Relaxed structures: ScCuPb

In ScCuPb, a fraction x of the Cu atoms was replaced by Mn. Every composition used one cell of 9 atoms with 3 of these sites, and the atoms and the lattice relaxed.

ScCuPb (P-62m), relaxed in PBEsol (VASP):
{"group": "P-62m", "cell": {"a": 6.8, "c": 4.364}, "sites": [["Cu", "3g", 0, 0.7673, 0.5], ["Pb", "1a", 0, 0, 0], ["Pb", "2d", "1/3", "2/3", 0.5], ["Sc", "3f", 0, 0.4519, 0]]}

ScMnPb (P-62m), spin-polarized, relaxed in PBEsol (VASP):
{"group": "P-62m", "cell": {"a": 6.845, "c": 4.358}, "sites": [["Mn", "3g", 0, 0.7793, 0.5], ["Pb", "1a", 0, 0, 0], ["Pb", "2d", "1/3", "2/3", 0.5], ["Sc", "3f", 0, 0.4317, 0]]}
